Relaxed structures: NbW4Mo

Films of NbW4Mo were cut with (010) or (110) faces. Each has the bulk's composition, and bare surfaces. Indices refer to the conventional cell of the ordered crystal (Amm2). The in-plane lattice was held at the bulk's, and all atoms relaxed.

The (110) surface of NbW4Mo (Amm2), 7.8 Å film, relaxed in r2SCAN:
36
Lattice="13.5017 0 0 0 5.5182 0 0 0 19.4643" pbc="T T F"
Mo 11.342 1.921 6.631
Nb 2.252 1.978 6.555
W 6.659 1.931 6.666
W 2.242 4.67 6.683
W 6.712 4.656 6.658
W 11.295 4.661 6.684
Nb 9.01 0.925 7.675
W 8.989 3.671 7.725
Mo 4.51 0.947 7.783
W 13.483 0.936 7.776
W 0.029 3.692 7.786
W 4.482 3.698 7.776
Nb 2.259 0.012 9.102
W 6.75 2.741 9.077
W 11.252 2.727 9.056
W 2.251 2.769 9.114
W 6.713 5.505 9.063
Mo 11.284 5.497 9.056
W 9.002 1.848 10.35
W -0.001 1.876 10.388
W 4.501 1.89 10.409
Mo 4.533 4.639 10.409
Nb 9.01 4.605 10.362
W 13.464 4.63 10.402
W 2.238 0.946 11.739
W 6.78 0.924 11.678
W 11.233 0.919 11.688
W 6.733 3.681 11.688
Mo 11.261 3.67 11.681
Nb 2.259 3.692 11.79
Mo 4.591 2.695 12.834
W 13.41 2.686 12.798
W 4.544 5.475 12.78
W 8.993 5.465 12.782
W 13.463 5.479 12.806
Nb 9.003 2.639 12.91

The (110) surface of NbW4Mo (Amm2), 7.8 Å film, relaxed in PBEsol:
36
Lattice="13.4286 0 0 0 5.4873 0 0 0 19.4643" pbc="T T F"
Nb 2.244 1.96 6.576
W 6.626 1.915 6.681
Mo 11.273 1.906 6.651
W 6.677 4.631 6.674
W 11.231 4.633 6.698
W 2.233 4.652 6.698
Nb 8.961 0.921 7.688
W 8.941 3.653 7.737
Mo 4.484 0.942 7.795
W 13.413 0.929 7.785
W 0.029 3.671 7.793
W 4.458 3.678 7.789
Nb 2.247 0.016 9.109
W 6.713 2.73 9.084
W 11.191 2.715 9.062
W 2.24 2.756 9.117
W 6.68 5.478 9.071
Mo 11.219 5.468 9.062
W 8.954 1.835 10.347
W 4.477 1.876 10.402
W 13.427 1.861 10.381
Mo 4.504 4.61 10.403
Nb 8.962 4.575 10.355
W 13.394 4.6 10.393
W 2.227 0.938 11.728
W 6.743 0.92 11.671
W 11.172 0.913 11.676
Mo 11.198 3.649 11.669
W 6.698 3.662 11.679
Nb 2.246 3.67 11.776
Mo 4.559 2.685 12.813
W 13.34 2.676 12.784
W 4.517 5.445 12.767
W 8.947 5.426 12.767
W 13.392 5.447 12.79
Nb 8.958 2.631 12.888
